Computed properties of InV4Cu3O12 (Im-3)

This crystal was modelled from YV4Cu3O12 (Im-3) by replacing Y by In.

Method
The geometry is from r2SCAN (our DFT code, 500 eV cutoff) under symmetry constraints. Values from PBEsol (our DFT code) follow a separate relaxation.

Computing times, on virtual CPUs of a shared AMD EPYC server
Method | k-points | One run
r2SCAN (our DFT code) | 6×6×6 | 1.9 min on 1 CPU
PBEsol (our DFT code) | 6×6×6 | 66 s on 1 CPU
r2SCAN (our DFT code, second run) | 6×6×6 | 78 s on 1 CPU
mTASK (VASP) | 6×6×6 | not given
One run is the wall time to compute the 20-atom cell from scratch, at fixed geometry with those k-points, plus any analysis of its bands, orbitals and charges, which differs between methods.

r2SCAN tends to overstate a metal's moments. r2SCAN often misses the gap of magnetic compounds like this one. Bulk InV4Cu3O12 was computed with parallel spins. At its relaxed geometry under PBEsol, the lower of two antiparallel starts ends within 15 meV per magnetic atom, so the true order is left open. That test may not hold for r2SCAN, which finds much larger moments.

Structure
The crystal is cubic (Im-3). Its primitive cell in extended XYZ format, in Å:
20
Lattice="-3.6377 3.6377 3.6377 3.6377 -3.6377 3.6377 3.6377 3.6377 -3.6377" pbc="T T T"
O 5.108 1.311 0
O -1.47 2.327 3.638
O 1.47 2.327 3.638
O 2.167 1.311 0
O 2.327 3.638 -1.47
O 1.311 0 5.108
O 1.311 0 2.167
O 2.327 3.638 1.47
O 0 2.167 1.311
O 3.638 1.47 2.327
O 3.638 -1.47 2.327
O 0 5.108 1.311
V -1.819 1.819 1.819
V 1.819 1.819 1.819
V 1.819 -1.819 1.819
V 1.819 1.819 -1.819
Cu 0 0 3.638
Cu 0 3.638 0
Cu 3.638 0 0
In 0 0 0

Properties
Property | Method and value
Formation energy (eV/atom) | r2SCAN gives −1.938, PBEsol gives −1.771
Spin moment per atom (μB) | r2SCAN gives 0.10, PBEsol gives 0.07
Volume per atom (Å³) | r2SCAN gives 9.63, PBEsol gives 9.49
Bulk modulus (GPa) | r2SCAN gives 239, PBEsol gives 229

It has no band gap in r2SCAN, and the states at the Fermi level are mainly V d. Local-orbital PBEsol in the program CP2K has no result, as it didn't converge within the allowed steps. The hybrid HISS in our DFT code has no result, as its electronic state failed the program's own checks.

Stability
At 0 K, the machine-learned potential PET-OMat-S finds it unstable, with imaginary vibration at the zone centre (down to 28i cm⁻¹).